Relaxed structures: CdHg3Zn2S6

One point defect at a time was put into CdHg3Zn2S6: S vacancy (site 1 of 6); S vacancy (site 6 of 6); S-on-Hg antisite (site 3 of 3). The perfect cell has 36 atoms. Its lattice was held, and the atoms relaxed.

CdHg3Zn2S6 (P3m1), relaxed in HSE06:
{"group": "P3m1", "cell": {"a": 4.058, "c": 20.04}, "sites": [["Cd", "1c", "2/3", "1/3", 0.1701], ["Hg", "1a", 0, 0, 0.4937], ["Hg", "1a", 0, 0, 0.9943], ["Hg", "1b", "1/3", "2/3", 0.6694], ["S", "1a", 0, 0, 0.3669], ["S", "1a", 0, 0, 0.8676], ["S", "1b", "1/3", "2/3", 0.2164], ["S", "1b", "1/3", "2/3", 0.543], ["S", "1c", "2/3", "1/3", 0.0438], ["S", "1c", "2/3", "1/3", 0.7175], ["Zn", "1b", "1/3", "2/3", 0.3332], ["Zn", "1c", "2/3", "1/3", 0.8342]]}

A neutral S vacancy (site 1 of 6) in CdHg3Zn2S6 (P3m1), 36-atom cell, relaxed in HSE06:
{"group": "P31m", "cell": {"a": 7.028, "c": 20.04}, "sites": [["Cd", "1a", 0, 0, 0.1887], ["Cd", "2b", "1/3", "2/3", 0.1582], ["Hg", "3c", 0, 0.3377, 0.6713], ["Hg", "3c", 0, 0.6679, 0.494], ["Hg", "3c", 0, 0.746, 0.0002], ["S", "1a", 0, 0, 0.7149], ["S", "2b", "1/3", "2/3", 0.0343], ["S", "2b", "1/3", "2/3", 0.7207], ["S", "3c", 0, 0.3347, 0.5427], ["S", "3c", 0, 0.343, 0.2127], ["S", "3c", 0, 0.6692, 0.3649], ["S", "3c", 0, 0.6727, 0.8704], ["Zn", "1a", 0, 0, 0.832], ["Zn", "2b", "1/3", "2/3", 0.8402], ["Zn", "3c", 0, 0.3388, 0.3314]]}

A neutral S vacancy (site 1 of 6) in CdHg3Zn2S6 (P3m1), 36-atom cell, relaxed in PBEsol:
{"group": "P31m", "cell": {"a": 6.945, "c": 19.896}, "sites": [["Cd", "1a", 0, 0, 0.1512], ["Cd", "2b", "1/3", "2/3", 0.1631], ["Hg", "3c", 0, 0.3386, 0.6716], ["Hg", "3c", 0, 0.6661, 0.4909], ["Hg", "3c", 0, 0.7443, 0.0066], ["S", "1a", 0, 0, 0.7188], ["S", "2b", "1/3", "2/3", 0.0373], ["S", "2b", "1/3", "2/3", 0.7255], ["S", "3c", 0, 0.3254, 0.2087], ["S", "3c", 0, 0.3335, 0.5437], ["S", "3c", 0, 0.6645, 0.3621], ["S", "3c", 0, 0.6747, 0.8761], ["Zn", "1a", 0, 0, 0.8352], ["Zn", "2b", "1/3", "2/3", 0.8445], ["Zn", "3c", 0, 0.3291, 0.3268]]}

A neutral S vacancy (site 1 of 6) in CdHg3Zn2S6 (P3m1), 36-atom cell, relaxed in r2SCAN:
{"group": "P31m", "cell": {"a": 6.992, "c": 20.111}, "sites": [["Cd", "1a", 0, 0, 0.8144], ["Cd", "2b", "1/3", "2/3", 0.8425], ["Hg", "3c", 0, 0.2492, 0.9987], ["Hg", "3c", 0, 0.3321, 0.5076], ["Hg", "3c", 0, 0.6615, 0.3288], ["S", "1a", 0, 0, 0.2832], ["S", "2b", "1/3", "2/3", 0.2769], ["S", "2b", "1/3", "2/3", 0.9659], ["S", "3c", 0, 0.3272, 0.1288], ["S", "3c", 0, 0.3312, 0.6364], ["S", "3c", 0, 0.6567, 0.7873], ["S", "3c", 0, 0.6653, 0.4566], ["Zn", "1a", 0, 0, 0.1675], ["Zn", "2b", "1/3", "2/3", 0.1587], ["Zn", "3c", 0, 0.6621, 0.6697]]}

A neutral S vacancy (site 6 of 6) in CdHg3Zn2S6 (P3m1), 36-atom cell, relaxed in HSE06:
{"group": "P31m", "cell": {"a": 7.028, "c": 20.04}, "sites": [["Cd", "3c", 0, 0.3241, 0.1666], ["Hg", "1a", 0, 0, 0.4924], ["Hg", "1a", 0, 0, 0.9224], ["Hg", "2b", "1/3", "2/3", 0.0276], ["Hg", "2b", "1/3", "2/3", 0.493], ["Hg", "3c", 0, 0.6552, 0.6695], ["S", "1a", 0, 0, 0.3672], ["S", "2b", "1/3", "2/3", 0.368], ["S", "2b", "1/3", "2/3", 0.8762], ["S", "3c", 0, 0.2999, 0.0412], ["S", "3c", 0, 0.326, 0.7213], ["S", "3c", 0, 0.6606, 0.2161], ["S", "3c", 0, 0.6671, 0.545], ["Zn", "3c", 0, 0.4069, 0.8325], ["Zn", "3c", 0, 0.6655, 0.3314]]}

A neutral S vacancy (site 6 of 6) in CdHg3Zn2S6 (P3m1), 36-atom cell, relaxed in PBEsol:
{"group": "P31m", "cell": {"a": 6.945, "c": 19.896}, "sites": [["Cd", "3c", 0, 0.3236, 0.1645], ["Hg", "1a", 0, 0, 0.4919], ["Hg", "1a", 0, 0, 0.9223], ["Hg", "2b", "1/3", "2/3", 0.0254], ["Hg", "2b", "1/3", "2/3", 0.4922], ["Hg", "3c", 0, 0.653, 0.6709], ["S", "1a", 0, 0, 0.3658], ["S", "2b", "1/3", "2/3", 0.3666], ["S", "2b", "1/3", "2/3", 0.879], ["S", "3c", 0, 0.2917, 0.0388], ["S", "3c", 0, 0.3235, 0.7242], ["S", "3c", 0, 0.6598, 0.2149], ["S", "3c", 0, 0.6668, 0.546], ["Zn", "3c", 0, 0.3969, 0.8358], ["Zn", "3c", 0, 0.6655, 0.3303]]}

A neutral S vacancy (site 6 of 6) in CdHg3Zn2S6 (P3m1), 36-atom cell, relaxed in r2SCAN:
{"group": "P31m", "cell": {"a": 6.992, "c": 20.111}, "sites": [["Cd", "3c", 0, 0.6765, 0.8345], ["Hg", "1a", 0, 0, 0.0826], ["Hg", "1a", 0, 0, 0.509], ["Hg", "2b", "1/3", "2/3", 0.5084], ["Hg", "2b", "1/3", "2/3", 0.9714], ["Hg", "3c", 0, 0.3491, 0.3302], ["S", "1a", 0, 0, 0.634], ["S", "2b", "1/3", "2/3", 0.1224], ["S", "2b", "1/3", "2/3", 0.6331], ["S", "3c", 0, 0.3329, 0.4541], ["S", "3c", 0, 0.3401, 0.7837], ["S", "3c", 0, 0.6769, 0.276], ["S", "3c", 0, 0.7064, 0.9594], ["Zn", "3c", 0, 0.3347, 0.6695], ["Zn", "3c", 0, 0.5931, 0.1663]]}

A neutral S-on-Hg antisite (site 3 of 3) in CdHg3Zn2S6 (P3m1), 36-atom cell, relaxed in HSE06:
36
Lattice="6.0866 -3.5141 0 0 -7.0283 0 0 0 -20.0401" pbc="T T T"
S 5.997 -4.098 -19.375
S 3.75 -7.131 -17.501
S 1.724 -3.598 -17.495
S 5.627 -3.64 -17.356
Zn 5.766 -8.167 -16.798
Zn 3.597 -4.876 -16.738
Zn 1.916 -1.394 -16.69
S 5.882 -8.302 -14.448
S 3.839 -4.754 -14.405
S 1.819 -1.227 -14.381
Hg 5.864 -5.965 -13.471
Hg 1.823 -5.902 -13.39
Hg 3.848 -2.409 -13.411
S 6.065 -5.856 -10.928
S 2.013 -5.847 -10.881
S 4.045 -2.342 -10.892
Hg 4.056 -7.023 -9.892
Hg 2.002 -3.493 -9.891
Hg 6.081 -3.526 -9.893
S 0.171 -6.954 -7.358
S 4.195 -6.968 -7.355
S 2.161 -3.425 -7.356
Zn 4.233 -9.328 -6.685
Zn 0.119 -2.257 -6.663
Zn 2.219 -5.739 -6.635
S 4.356 -9.301 -4.353
S 2.351 -5.661 -4.291
S 0.199 -2.214 -4.327
Cd 2.317 -8.083 -3.588
Cd 0.261 -4.548 -3.375
Cd 4.383 -4.513 -3.193
S 2.157 -7.967 -1.121
S 0.244 -4.805 -0.898
S 4.27 -4.581 -0.414
Hg 4.276 -7.227 -0.127
Hg 1.831 -3.128 -0.138

A neutral S-on-Hg antisite (site 3 of 3) in CdHg3Zn2S6 (P3m1), 36-atom cell, relaxed in PBEsol:
36
Lattice="6.0149 -3.4727 0 0 -6.9454 0 0 0 -19.8963" pbc="T T T"
S 0.03 -0.643 -19.301
S 3.729 -7.049 -17.387
S 1.742 -3.561 -17.342
S 5.647 -3.599 -17.209
Zn 5.72 -8.114 -16.687
Zn 3.628 -4.815 -16.619
Zn 1.824 -1.313 -16.607
S 5.832 -8.191 -14.366
S 3.812 -4.698 -14.318
S 1.814 -1.203 -14.31
Hg 5.819 -5.883 -13.36
Hg 1.81 -5.834 -13.289
Hg 3.819 -2.373 -13.33
S 4.001 -9.247 -10.829
S 1.993 -5.76 -10.807
S 5.996 -5.769 -10.847
Hg 6.01 -10.407 -9.801
Hg 4.005 -6.932 -9.805
Hg 1.983 -3.433 -9.799
S 4.13 -6.865 -7.287
S 0.159 -6.844 -7.284
S 2.122 -3.364 -7.283
Zn 4.164 -9.194 -6.631
Zn 2.177 -5.654 -6.574
Zn 0.101 -2.209 -6.624
S 4.28 -9.159 -4.327
S 2.309 -5.561 -4.251
S 0.162 -2.156 -4.317
Cd 2.252 -7.958 -3.575
Cd 0.235 -4.449 -3.354
Cd 4.319 -4.418 -3.137
S 2.06 -8.012 -1.108
S 0.163 -4.836 -0.921
S 4.269 -4.556 -0.473
Hg 4.157 -7.152 -0.12
Hg 1.807 -3.259 -0.031

A neutral S-on-Hg antisite (site 3 of 3) in CdHg3Zn2S6 (P3m1), 36-atom cell, relaxed in r2SCAN:
36
Lattice="6.0549 -3.4958 0 0 -6.9916 0 0 0 -20.1108" pbc="T T T"
S 5.998 -4.106 -19.415
S 3.709 -7.101 -17.566
S 1.694 -3.589 -17.583
S 5.588 -3.623 -17.394
Zn 5.724 -8.139 -16.868
Zn 3.548 -4.851 -16.805
Zn 1.876 -1.401 -16.761
S 5.82 -8.278 -14.536
S 3.775 -4.737 -14.49
S 1.78 -1.221 -14.468
Hg 5.793 -5.948 -13.542
Hg 1.768 -5.876 -13.407
Hg 3.782 -2.406 -13.447
S 6.044 -5.82 -10.995
S 4.039 -9.321 -10.939
S 2.015 -5.812 -10.916
Hg 4.058 -6.985 -9.9
Hg 1.993 -3.461 -9.897
Hg 0.006 -0.021 -9.894
S 0.196 -6.902 -7.361
S 4.196 -6.919 -7.361
S 2.168 -3.389 -7.362
Zn 4.231 -9.269 -6.697
Zn 0.134 -2.229 -6.67
Zn 2.233 -5.69 -6.644
S 4.355 -9.254 -4.38
S 2.373 -5.6 -4.315
S 0.204 -2.183 -4.349
Cd 2.326 -8.021 -3.629
Cd 0.276 -4.51 -3.394
Cd 4.39 -4.469 -3.134
S 2.126 -7.894 -1.158
S 0.249 -4.839 -0.92
S 4.263 -4.562 -0.416
Hg 1.806 -3.107 -0.196
Hg 4.263 -7.241 -0.095
